Crystal record: HgAlSBr (Cm)

This crystal was modelled from HgAlSeBr (Cm) by replacing Se by S.

The geometry is from PBEsol (VASP, 450 eV cutoff) under symmetry constraints. Single-point runs followed with the hybrid HSE06 (PySCF). Values from the machine-learned potential MACE-MPA-0 follow a separate relaxation.

Computing times, on virtual CPUs of a shared AMD EPYC server
Method | k-points | One run
PBEsol (VASP) | 9×9×3 | not given
mTASK (VASP) | 9×9×3 | not given
DD-r2SCANH (VASP) | 5×5×2 | not given
HSE06 (PySCF) | 5×5×2 | 25 min on 1 CPU
MACE-MPA-0 | n/a | under 1 s on 1 CPU
One run is the wall time to compute the 4-atom cell from scratch, at fixed geometry with those k-points, plus any analysis of its bands, orbitals and charges, which differs between methods. One run of DD-r2SCANH (VASP) leaves out the run for its permittivity.

The HSE06 k-mesh misses a band edge, which was reached by a step of 0.54 eV along the PBEsol bands. Spin-orbit coupling is left out of the properties listed below, though the crystal holds Hg. The formation energy's elemental references include the Br2 molecule and the S8 molecule.

Monoclinic, Cm (No. 8), with a = 6.265 Å, b = 3.618 Å, c = 10.072 Å, β = 100.3°
Al 2a (0.799, 0, 0.4256)
S 2a (0.436, 0, 0.3251)
Br 2a (0.865, 0, 0.6510)
Hg 2a (0.007, 0, 0.0068)

Property | Method and value
Band gap (eV) | PBEsol gives 1.59, HSE06 gives 2.27
Formation energy (eV/atom) | PBEsol gives −0.776, MACE-MPA-0 gives −0.851
Volume per atom (Å³) | PBEsol gives 28.08, MACE-MPA-0 gives 32.70
Harmonic-mean hole mass (m_e) | PBEsol gives 0.80
Mean electronic permittivity | PBEsol gives 5.20

In PBEsol the gap is indirect; the valence edge is mainly Hg s; the conduction edge is mainly Hg p and Al p. mTASK in the program VASP disagrees on the band gap, giving 3.17 eV. PBEsol in the program Quantum ESPRESSO has no result, as it relaxes the parent to another structure. Local-orbital PBEsol in the program SIESTA has no result, as it relaxes the parent to another structure.

At 0 K, PBEsol finds almost no stiffness against one strain.